Relaxed structures: La3Cu4P4

One point defect at a time was put into La3Cu4P4: Cu vacancy (4-fold site); La vacancy (14-fold site); O interstitial. The perfect cell has 33 atoms. Its lattice was held, and the atoms relaxed.

La3Cu4P4 (Immm), relaxed in r2SCAN:
{"group": "Immm", "cell": {"a": 4.056, "b": 4.2, "c": 23.565}, "sites": [["Cu", "4i", 0, 0, 0.2501], ["Cu", "4j", 0, 0.5, 0.0965], ["La", "2a", 0, 0, 0], ["La", "4j", 0, 0.5, 0.3521], ["P", "4i", 0, 0, 0.4501], ["P", "4j", 0, 0.5, 0.1946]]}

La3Cu4P4 (Immm), relaxed in PBEsol:
{"group": "Immm", "cell": {"a": 4.014, "b": 4.125, "c": 23.366}, "sites": [["Cu", "4i", 0, 0, 0.2498], ["Cu", "4j", 0, 0.5, 0.0966], ["La", "2a", 0, 0, 0], ["La", "4j", 0, 0.5, 0.3525], ["P", "4i", 0, 0, 0.4502], ["P", "4j", 0, 0.5, 0.1948]]}

A neutral Cu vacancy (4-fold site) in La3Cu4P4 (Immm), 33-atom cell, relaxed in r2SCAN:
32
Lattice="4.0561 4.2002 0 8.1122 -4.2002 0 -2.028 -2.1001 -11.7827" pbc="T T T"
La 6.084 -2.1 -11.776
P 4.056 -4.2 -10.609
P 8.106 -4.194 -10.614
P 4.062 -0.007 -10.614
Cu 6.07 -4.229 -9.511
Cu 2.028 0 -9.526
Cu 6.098 0.028 -9.511
La 0 -2.1 -8.303
La 4.116 -2.089 -8.179
La 8.052 -2.111 -8.179
P 6.087 -4.272 -7.19
P 2.028 0 -7.224
P 6.081 0.072 -7.19
Cu 1.99 -2.039 -5.893
Cu 0.018 -0.011 -5.891
Cu 4.038 0.011 -5.891
Cu 8.112 0 -5.894
Cu 2.066 2.039 -5.893
P 4.016 -2.098 -4.592
P 8.153 -2.102 -4.592
P 4.056 2.1 -4.569
La 6.077 -0.051 -3.601
La 10.147 0.051 -3.601
La 2.028 0 -3.478
Cu 4.042 -2.119 -2.268
Cu 8.127 -2.082 -2.268
Cu 4.056 2.1 -2.265
P 6.084 -2.1 -1.176
P 10.144 -2.091 -1.158
P 6.08 2.091 -1.158
La 8.107 -4.199 -0.006
La 4.061 -0.001 -0.006

A neutral Cu vacancy (4-fold site) in La3Cu4P4 (Immm), 33-atom cell, relaxed in PBEsol:
32
Lattice="4.0143 4.1251 0 8.0286 -4.1251 0 -2.0072 -2.0625 -11.683" pbc="T T T"
La 6.021 -2.063 -11.676
P 4.014 -4.125 -10.513
P 8.022 -4.115 -10.52
P 4.021 -0.01 -10.52
Cu 6.01 -4.159 -9.422
Cu 2.007 0 -9.44
Cu 6.033 0.034 -9.422
La 0 -2.063 -8.239
La 4.068 -2.053 -8.134
La 7.975 -2.072 -8.134
P 2.007 0 -7.155
P 6.023 -4.172 -7.115
P 6.02 0.047 -7.115
Cu 1.979 -2.017 -5.851
Cu 2.036 2.017 -5.851
Cu 0.014 -0.008 -5.834
Cu 4.001 0.008 -5.834
Cu 8.029 0 -5.835
P 3.992 -2.061 -4.569
P 8.051 -2.064 -4.569
P 4.014 2.063 -4.54
La 6.016 -0.041 -3.544
La 10.042 0.041 -3.544
La 2.007 0 -3.443
Cu 4.001 -2.079 -2.258
Cu 8.042 -2.046 -2.258
Cu 4.014 2.063 -2.254
P 6.021 -2.063 -1.169
P 10.04 -2.051 -1.156
P 6.017 2.051 -1.156
La 8.027 -4.123 -0.005
La 4.016 -0.002 -0.005

A neutral La vacancy (14-fold site) in La3Cu4P4 (Immm), 33-atom cell, relaxed in r2SCAN:
32
Lattice="4.0561 4.2002 0 8.1122 -4.2002 0 -2.028 -2.1001 -11.7827" pbc="T T T"
La 2.028 -2.1 -11.765
La 6.116 -2.094 -11.726
La 10.108 -2.107 -11.726
P 4.059 -4.204 -10.631
P 8.109 -4.196 -10.631
P 4.056 0 -10.59
Cu 6.084 -4.2 -9.49
Cu 2.025 -0.097 -9.49
Cu 6.087 0.097 -9.49
La -0.025 -2.056 -8.194
La 4.081 -2.144 -8.194
P 6.084 -4.2 -7.18
P 2.036 -0.034 -7.176
P 6.076 0.034 -7.176
Cu 8.115 -3.675 -6.231
Cu 8.109 -0.525 -6.231
Cu 2.028 -2.1 -5.862
Cu 6.116 -2.079 -5.92
Cu 10.109 -2.121 -5.92
Cu 4.056 0 -5.874
P 4.076 -2.062 -4.531
P 8.112 -2.1 -4.489
P 4.036 2.062 -4.531
La 10.14 0 -3.607
La 1.992 -0.013 -3.541
La 6.12 0.013 -3.541
Cu 4.066 -2.121 -2.218
Cu 8.112 -2.1 -2.199
Cu 4.047 2.121 -2.218
P 6.092 -2.051 -1.142
P 2.02 2.051 -1.142
P 6.084 2.1 -1.126

A neutral La vacancy (14-fold site) in La3Cu4P4 (Immm), 33-atom cell, relaxed in PBEsol:
32
Lattice="4.0143 4.1251 0 8.0286 -4.1251 0 -2.0072 -2.0625 -11.683" pbc="T T T"
La 2.007 -2.063 -11.68
La 6.045 -2.059 -11.64
La 10.012 -2.066 -11.64
P 4.02 -4.138 -10.541
P 8.023 -4.112 -10.541
P 4.014 0 -10.509
Cu 6.021 -4.125 -9.4
Cu 1.99 -0.06 -9.416
Cu 6.039 0.06 -9.416
La 4.047 -2.087 -8.17
La -0.033 -2.038 -8.17
P 6.021 -4.125 -7.111
P 2.007 -0.018 -7.126
P 6.021 0.018 -7.126
Cu 8.034 -3.953 -5.928
Cu 6.139 -2.053 -5.917
Cu 9.918 -2.072 -5.917
Cu 8.023 -0.172 -5.928
Cu 2.007 -2.063 -5.845
Cu 4.014 0 -5.838
P 4.04 -2.082 -4.546
P 8.029 -2.063 -4.483
P 3.989 2.082 -4.546
La 2.003 0.001 -3.497
La 6.025 -0.001 -3.497
La 10.036 0 -3.514
Cu 4.015 -2.087 -2.234
Cu 8.029 -2.063 -2.21
Cu 4.014 2.087 -2.234
P 6.024 -2.018 -1.15
P 2.004 2.018 -1.15
P 6.021 2.063 -1.141

A neutral O interstitial in La3Cu4P4 (Immm), 33-atom cell, relaxed in r2SCAN:
34
Lattice="4.0561 4.2002 0 8.1122 -4.2002 0 -2.028 -2.1001 -11.7827" pbc="T T T"
P 4.049 -4.199 -10.61
P 0 0 -10.558
P 4.063 -0.002 -10.61
Cu 6.082 -4.189 -9.527
Cu 2.031 -0.012 -9.527
Cu 6.084 0 -9.529
La 0.005 -2.105 -8.276
La 4.056 -2.1 -8.337
La 8.107 -2.095 -8.276
P 6.081 -4.189 -7.23
P 2.031 -0.012 -7.23
P 6.084 0 -7.231
Cu 2.076 -2.099 -5.915
Cu 6.037 -2.101 -5.915
Cu 0 0 -5.908
Cu 4.062 -0.05 -5.918
Cu 8.106 0.05 -5.918
Cu 2.028 2.1 -5.916
P 8.101 -2.021 -4.681
P 4.067 2.021 -4.681
P 4.056 -2.1 -4.581
La 1.982 0.006 -3.474
La 6.084 0 -3.495
La 10.186 -0.006 -3.474
O 0 0 -2.351
Cu 4.056 -2.1 -2.288
Cu 8.097 -2.033 -2.302
Cu 4.072 2.033 -2.302
P 6.037 -2.031 -1.15
P 6.131 2.031 -1.15
P 2.028 2.1 -1.086
La 0 0 -0.051
La 4.048 0.003 -0.01
La 8.12 -0.003 -0.01

A neutral O interstitial in La3Cu4P4 (Immm), 33-atom cell, relaxed in PBEsol:
34
Lattice="4.0143 4.1251 0 8.0286 -4.1251 0 -2.0072 -2.0625 -11.683" pbc="T T T"
P 4.005 -4.118 -10.52
P 0 0 -10.472
P 4.023 -0.007 -10.52
Cu 6.017 -4.113 -9.443
Cu 2.012 -0.013 -9.443
Cu 6.021 0 -9.445
La 4.014 -2.063 -8.267
La 0.004 -2.066 -8.217
La 8.025 -2.059 -8.217
P 6.019 -4.115 -7.164
P 2.01 -0.01 -7.164
P 6.021 0 -7.165
Cu 2.049 -2.064 -5.872
Cu 5.98 -2.061 -5.872
Cu 4.022 -0.046 -5.863
Cu 8.021 0.046 -5.863
Cu 2.007 2.063 -5.876
Cu 0 0 -5.844
P 8.017 -1.992 -4.639
P 4.026 1.992 -4.639
P 4.014 -2.063 -4.545
La 6.021 0 -3.457
La 1.973 0.008 -3.443
La 10.07 -0.008 -3.443
Cu 4.014 -2.063 -2.271
Cu 8.014 -2.002 -2.285
O 0 0 -2.329
Cu 4.029 2.002 -2.285
P 5.978 -1.996 -1.142
P 6.065 1.996 -1.142
P 2.007 2.063 -1.088
La 0 0 -0.043
La 4.002 0.003 -0.012
La 8.041 -0.003 -0.012
